Relaxed structures: KNbO3

In KNbO3, one K atom in 6 was replaced by Mg, Eu or Ra. All runs used one cell of 30 atoms, in which the atoms and the lattice relaxed.

Mg substituting for K in KNbO3 (P4mm), 1 in 6, relaxed in PBEsol (our DFT code):
30
Lattice="-3.9802 -3.9967 4.0203 3.9802 -3.9967 4.0203 0 3.9924 8.0364" pbc="T T T"
K 0 -0.019 0.037
O 0 -1.996 2.105
K 0 -0.011 3.969
K 0 -3.996 4.065
O -1.96 -1.976 4.147
O 1.96 -1.976 4.147
Nb -2.013 -2.035 6.034
Nb 2.013 -2.035 6.034
O -1.975 -3.975 6.112
O 1.975 -3.975 6.112
O 0 -6.005 6.159
O -1.869 -0.003 6.242
O 1.869 -0.003 6.242
O 0 1.907 6.249
O 0 -1.9 6.273
Mg 0 0.022 7.063
K 0 -4.002 8.082
O -2.025 -2.03 8.168
O 2.025 -2.03 8.168
Nb -1.955 -1.951 10.046
Nb 1.955 -1.951 10.046
Nb -1.986 1.982 10.04
Nb 1.986 1.982 10.04
O 0 -5.943 10.139
O 0 -2.063 10.147
O -2.003 -0.021 10.15
O 2.003 -0.021 10.15
K 0 -3.994 12.108
O -1.974 -2.001 12.174
O 1.974 -2.001 12.174

Mg substituting for K in KNbO3 (P4mm), 1 in 6, relaxed in r2SCAN (our DFT code):
30
Lattice="-3.9804 -3.9912 4.1071 3.9804 -3.9912 4.1071 0 3.9854 8.2084" pbc="T T T"
O 0 -1.994 2.188
K 0 -0.008 4.031
K 0 -3.994 4.129
O -1.968 -1.973 4.272
O 1.968 -1.973 4.272
Nb -2.014 -2.031 6.113
Nb 2.014 -2.031 6.113
O 0 -5.997 6.295
O -1.974 -3.968 6.265
O 1.974 -3.968 6.265
O 0 -1.886 6.418
O -1.869 -0.001 6.399
O 1.869 -0.001 6.399
O 0 1.896 6.382
Mg 0 0.023 7.169
K 0 -3.996 8.225
K 0 3.965 8.221
O -2.011 -2.019 8.376
O 2.011 -2.019 8.376
Nb -1.953 -1.95 10.212
Nb 1.953 -1.95 10.212
O 0 -5.938 10.386
O 0 -2.059 10.399
O -2.004 -0.026 10.406
O 2.004 -0.026 10.406
K 0 -3.991 12.347
O -1.992 -2.01 12.468
O 1.992 -2.01 12.468
Nb -1.996 -2.016 14.307
Nb 1.996 -2.016 14.307

Eu substituting for K in KNbO3 (P4mm), 1 in 6, spin-polarized, relaxed in PBEsol (our DFT code):
30
Lattice="-3.9864 -3.9907 3.9904 3.9864 -3.9907 3.9904 0 3.9878 7.9779" pbc="T T T"
K 0 0.011 0.049
Nb -1.998 -1.985 2.057
Nb 1.998 -1.985 2.057
O -1.982 -1.995 4.041
O 1.982 -1.995 4.041
K 0 0 4.028
K 0 -3.991 4.054
O 0 -6.003 6.027
O -1.994 -3.992 6.035
O 1.994 -3.992 6.035
Nb -1.997 -2.005 6.027
Nb 1.997 -2.005 6.027
O 0 -1.959 6.083
O -1.934 0.002 6.084
O 1.934 0.002 6.084
O 0 1.973 6.06
K 0 -4.001 8.035
O -1.944 -1.958 8.036
O 1.944 -1.958 8.036
Eu 0 0.016 8.025
O 0 -5.97 10.036
Nb -1.992 -1.996 10.024
O 0 -1.981 10.005
Nb 1.992 -1.996 10.024
O -1.936 -0.008 9.981
O 1.936 -0.008 9.981
O 0 1.951 9.978
K 0 -3.993 12.021
O -2.046 -2.043 12.017
O 2.046 -2.043 12.017

Eu substituting for K in KNbO3 (P4mm), 1 in 6, spin-polarized, relaxed in r2SCAN (our DFT code):
30
Lattice="-3.9974 -4.0011 4.0026 3.9974 -4.0011 4.0026 0 3.9992 8.0034" pbc="T T T"
K 0 0.01 0.048
Nb -2.005 -1.988 2.064
Nb 2.005 -1.988 2.064
K 0 0.001 4.041
K 0 -4.002 4.065
O -1.989 -2.002 4.054
O 1.989 -2.002 4.054
O 0 -6.017 6.048
Nb -2.005 -2.011 6.045
Nb 2.005 -2.011 6.045
O -1.999 -4.002 6.055
O 1.999 -4.002 6.055
O 0 -1.966 6.098
O -1.946 0.004 6.097
O 1.946 0.004 6.097
O 0 1.978 6.08
K 0 -4.011 8.06
O -1.954 -1.965 8.062
O 1.954 -1.965 8.062
Eu 0 0.009 8.057
O 0 -1.985 10.034
O -1.947 -0.005 10.015
O 1.947 -0.005 10.015
O 0 1.959 10.012
O 0 -5.988 10.067
Nb -1.998 -2 10.056
Nb 1.998 -2 10.056
K 0 -4.002 12.057
O -2.046 -2.044 12.055
O 2.046 -2.044 12.055

Ra substituting for K in KNbO3 (P4mm), 1 in 6, relaxed in PBEsol (our DFT code):
30
Lattice="-4.0092 -4.014 4.014 4.0092 -4.014 4.014 0 4.0027 8.0169" pbc="T T T"
K 0 0.004 0.045
O 0 -2.007 2.061
K 0 -4.012 4.077
O -2.01 -2.01 4.064
O 2.01 -2.01 4.064
K 0 -0.005 4.051
Nb -2.02 -2.03 6.049
Nb 2.02 -2.03 6.049
Nb -1.989 -5.999 6.094
O 0 -6.01 6.081
Nb 1.989 -5.999 6.094
O -2.005 -4.017 6.071
O 2.005 -4.017 6.071
O 0 -2.012 6.067
O -2.003 -0.007 6.072
O 2.003 -0.007 6.072
O 0 1.99 6.074
K 0 -4.021 8.083
O -2.002 -2.008 8.074
O 2.002 -2.008 8.074
Ra 0 -0.007 8.072
O 0 -6.037 10.076
Nb -2.005 -2.013 10.08
O 0 -2.006 10.071
Nb 2.005 -2.013 10.08
O -2.003 -0.01 10.074
O 2.003 -0.01 10.074
K 0 -4.021 12.087
O -2.007 -2.022 12.085
O 2.007 -2.022 12.085

Ra substituting for K in KNbO3 (P4mm), 1 in 6, relaxed in r2SCAN (our DFT code):
30
Lattice="-4.0214 -4.027 4.0269 4.0214 -4.027 4.0269 0 4.0154 8.0425" pbc="T T T"
K 0 0.004 0.043
O 0 -2.01 2.073
K 0 -4.024 4.088
O -2.019 -2.017 4.079
O 2.019 -2.017 4.079
K 0 -0.004 4.063
Nb -1.993 -6.014 6.112
O 0 -6.028 6.103
Nb 1.993 -6.014 6.112
O -2.011 -4.031 6.093
O 2.011 -4.031 6.093
Nb -2.028 -2.038 6.063
O 0 -2.022 6.084
Nb 2.028 -2.038 6.063
O -2.012 -0.009 6.09
O 2.012 -0.009 6.09
O 0 1.999 6.092
K 0 -4.032 8.108
O -2.01 -2.017 8.102
O 2.01 -2.017 8.102
Ra 0 -0.007 8.096
O 0 -6.059 10.107
Nb -2.011 -2.019 10.109
O 0 -2.013 10.106
Nb 2.011 -2.019 10.109
O -2.012 -0.011 10.11
O 2.012 -0.011 10.11
K 0 -4.034 12.124
O -2.01 -2.027 12.126
O 2.01 -2.027 12.126

Ra substituting for K in KNbO3 (P4mm), 1 in 6, relaxed in SCAN+rVV10 (VASP):
30
Lattice="-4.0104 -4.0151 4.0149 4.0104 -4.0151 4.0149 0 4.0033 8.0183" pbc="T T T"
K 0 0.004 0.046
O 0 -2.004 2.064
K 0 -4.013 4.076
O -2.014 -2.01 4.064
O 2.014 -2.01 4.064
K 0 -0.007 4.054
Nb -2.023 -2.033 6.048
Nb 2.023 -2.033 6.048
Nb -1.988 -5.999 6.097
O 0 -6.01 6.082
Nb 1.988 -5.999 6.097
O -2.005 -4.018 6.072
O 2.005 -4.018 6.072
O 0 -2.016 6.065
O -2.006 -0.007 6.071
O 2.006 -0.007 6.071
O 0 1.992 6.073
K 0 -4.022 8.084
O -2.005 -2.011 8.076
O 2.005 -2.011 8.076
Ra 0 -0.008 8.073
O 0 -6.041 10.076
Nb -2.005 -2.014 10.082
O 0 -2.007 10.076
Nb 2.005 -2.014 10.082
O -2.006 -0.01 10.078
O 2.006 -0.01 10.078
K 0 -4.022 12.089
O -2.005 -2.02 12.088
O 2.005 -2.02 12.088

Ra substituting for K in KNbO3 (P4mm), 1 in 6, relaxed in HSE06 (our DFT code):
30
Lattice="-4.0053 -4.0097 4.01 4.0053 -4.0097 4.01 0 4.0037 8.0143" pbc="T T T"
K 0 0.002 0.045
O 0 -2.002 2.062
K 0 -4.007 4.071
O -2.011 -2.006 4.061
O 2.011 -2.006 4.061
K 0 -0.004 4.052
Nb -2.02 -2.029 6.042
Nb 2.02 -2.029 6.042
Nb -1.986 -5.991 6.089
O 0 -6.002 6.077
Nb 1.986 -5.991 6.089
O -2.003 -4.011 6.067
O 2.003 -4.011 6.067
O 0 -2.009 6.061
O -2.001 -0.004 6.069
O 2.001 -0.004 6.069
O 0 1.992 6.071
K 0 -4.013 8.077
O -2.001 -2.004 8.069
O 2.001 -2.004 8.069
Ra 0 -0.004 8.068
O 0 -6.029 10.066
Nb -2.003 -2.008 10.073
O 0 -2.001 10.066
Nb 2.003 -2.008 10.073
O -2.001 -0.006 10.068
O 2.001 -0.006 10.068
K 0 -4.014 12.078
O -2.005 -2.014 12.077
O 2.005 -2.014 12.077
